Relaxed structures: ZrNH

In ZrNH, every Zr atom was replaced by Ti or Hf. Each began in the structure of ZrNH, and the atoms and the lattice relaxed within its symmetry.

ZrNH (F-43m), relaxed in PBEsol+U (Quantum ESPRESSO):
{"group": "F-43m", "cell": {"a": 4.975}, "sites": [["H", "4d", 0.25, 0.25, 0.75], ["N", "4c", 0.25, 0.25, 0.25], ["Zr", "4a", 0, 0, 0]]}

ZrNH (F-43m), relaxed in SCAN+rVV10 (VASP):
{"group": "F-43m", "cell": {"a": 4.996}, "sites": [["H", "4d", 0.25, 0.25, 0.75], ["N", "4c", 0.25, 0.25, 0.25], ["Zr", "4a", 0, 0, 0]]}

ZrNH (F-43m), relaxed in SCAN (GPAW):
{"group": "F-43m", "cell": {"a": 4.991}, "sites": [["H", "4d", 0.25, 0.25, 0.75], ["N", "4c", 0.25, 0.25, 0.25], ["Zr", "4a", 0, 0, 0]]}

ZrNH (F-43m), relaxed in MN15 (VASP):
{"group": "F-43m", "cell": {"a": 4.967}, "sites": [["H", "4d", 0.25, 0.25, 0.75], ["N", "4c", 0.25, 0.25, 0.25], ["Zr", "4a", 0, 0, 0]]}

ZrNH (F-43m), relaxed in rev-vdW-DF2 (CP2K):
{"group": "F-43m", "cell": {"a": 5.0}, "sites": [["H", "4d", 0.25, 0.25, 0.75], ["N", "4c", 0.25, 0.25, 0.25], ["Zr", "4a", 0, 0, 0]]}

TiNH (F-43m), relaxed in HSE06 (our DFT code):
{"group": "F-43m", "cell": {"a": 4.636}, "sites": [["H", "4d", 0.25, 0.25, 0.75], ["N", "4c", 0.25, 0.25, 0.25], ["Ti", "4a", 0, 0, 0]]}

TiNH (F-43m), relaxed in PBEsol+U (Quantum ESPRESSO):
{"group": "F-43m", "cell": {"a": 4.659}, "sites": [["H", "4d", 0.25, 0.25, 0.75], ["N", "4c", 0.25, 0.25, 0.25], ["Ti", "4a", 0, 0, 0]]}

TiNH (F-43m), relaxed in SCAN+rVV10 (VASP):
{"group": "F-43m", "cell": {"a": 4.644}, "sites": [["H", "4d", 0.25, 0.25, 0.75], ["N", "4c", 0.25, 0.25, 0.25], ["Ti", "4a", 0, 0, 0]]}

TiNH (F-43m), relaxed in SCAN (GPAW):
{"group": "F-43m", "cell": {"a": 4.656}, "sites": [["H", "4d", 0.25, 0.25, 0.75], ["N", "4c", 0.25, 0.25, 0.25], ["Ti", "4a", 0, 0, 0]]}

TiNH (F-43m), relaxed in MN15 (VASP):
{"group": "F-43m", "cell": {"a": 4.611}, "sites": [["H", "4d", 0.25, 0.25, 0.75], ["N", "4c", 0.25, 0.25, 0.25], ["Ti", "4a", 0, 0, 0]]}

TiNH (F-43m), relaxed in rev-vdW-DF2 (CP2K):
{"group": "F-43m", "cell": {"a": 4.66}, "sites": [["H", "4d", 0.25, 0.25, 0.75], ["N", "4c", 0.25, 0.25, 0.25], ["Ti", "4a", 0, 0, 0]]}

HfNH (F-43m), relaxed in HSE06 (our DFT code):
{"group": "F-43m", "cell": {"a": 4.957}, "sites": [["H", "4d", 0.25, 0.25, 0.75], ["Hf", "4a", 0, 0, 0], ["N", "4c", 0.25, 0.25, 0.25]]}

HfNH (F-43m), relaxed in r2SCAN (our DFT code):
{"group": "F-43m", "cell": {"a": 4.956}, "sites": [["H", "4d", 0.25, 0.25, 0.75], ["Hf", "4a", 0, 0, 0], ["N", "4c", 0.25, 0.25, 0.25]]}

HfNH (F-43m), relaxed in PBEsol+U (Quantum ESPRESSO):
{"group": "F-43m", "cell": {"a": 4.924}, "sites": [["H", "4d", 0.25, 0.25, 0.75], ["Hf", "4a", 0, 0, 0], ["N", "4c", 0.25, 0.25, 0.25]]}

HfNH (F-43m), relaxed in SCAN+rVV10 (VASP):
{"group": "F-43m", "cell": {"a": 4.914}, "sites": [["H", "4d", 0.25, 0.25, 0.75], ["Hf", "4a", 0, 0, 0], ["N", "4c", 0.25, 0.25, 0.25]]}

HfNH (F-43m), relaxed in SCAN (GPAW):
{"group": "F-43m", "cell": {"a": 4.938}, "sites": [["H", "4d", 0.25, 0.25, 0.75], ["Hf", "4a", 0, 0, 0], ["N", "4c", 0.25, 0.25, 0.25]]}

HfNH (F-43m), relaxed in MN15 (VASP):
{"group": "F-43m", "cell": {"a": 4.906}, "sites": [["H", "4d", 0.25, 0.25, 0.75], ["Hf", "4a", 0, 0, 0], ["N", "4c", 0.25, 0.25, 0.25]]}

HfNH (F-43m), relaxed in rev-vdW-DF2 (CP2K):
{"group": "F-43m", "cell": {"a": 4.922}, "sites": [["H", "4d", 0.25, 0.25, 0.75], ["Hf", "4a", 0, 0, 0], ["N", "4c", 0.25, 0.25, 0.25]]}

TiNH (F-43m), held on the lattice of ZrNH, relaxed in HSE06 (our DFT code):
{"group": "F-43m", "cell": {"a": 4.986}, "sites": [["H", "4d", 0.25, 0.25, 0.75], ["N", "4c", 0.25, 0.25, 0.25], ["Ti", "4a", 0, 0, 0]]}

TiNH (F-43m), held on the lattice of ZrNH, relaxed in PBEsol+U (Quantum ESPRESSO):
{"group": "F-43m", "cell": {"a": 4.975}, "sites": [["H", "4d", 0.25, 0.25, 0.75], ["N", "4c", 0.25, 0.25, 0.25], ["Ti", "4a", 0, 0, 0]]}

TiNH (F-43m), held on the lattice of ZrNH, relaxed in SCAN+rVV10 (VASP):
{"group": "F-43m", "cell": {"a": 4.996}, "sites": [["H", "4d", 0.25, 0.25, 0.75], ["N", "4c", 0.25, 0.25, 0.25], ["Ti", "4a", 0, 0, 0]]}

TiNH (F-43m), held on the lattice of ZrNH, relaxed in SCAN (GPAW):
{"group": "F-43m", "cell": {"a": 4.991}, "sites": [["H", "4d", 0.25, 0.25, 0.75], ["N", "4c", 0.25, 0.25, 0.25], ["Ti", "4a", 0, 0, 0]]}

TiNH (F-43m), held on the lattice of ZrNH, relaxed in MN15 (VASP):
{"group": "F-43m", "cell": {"a": 4.965}, "sites": [["H", "4d", 0.25, 0.25, 0.75], ["N", "4c", 0.25, 0.25, 0.25], ["Ti", "4a", 0, 0, 0]]}

TiNH (F-43m), held on the lattice of ZrNH, relaxed in rev-vdW-DF2 (CP2K):
{"group": "F-43m", "cell": {"a": 5.0}, "sites": [["H", "4d", 0.25, 0.25, 0.75], ["N", "4c", 0.25, 0.25, 0.25], ["Ti", "4a", 0, 0, 0]]}
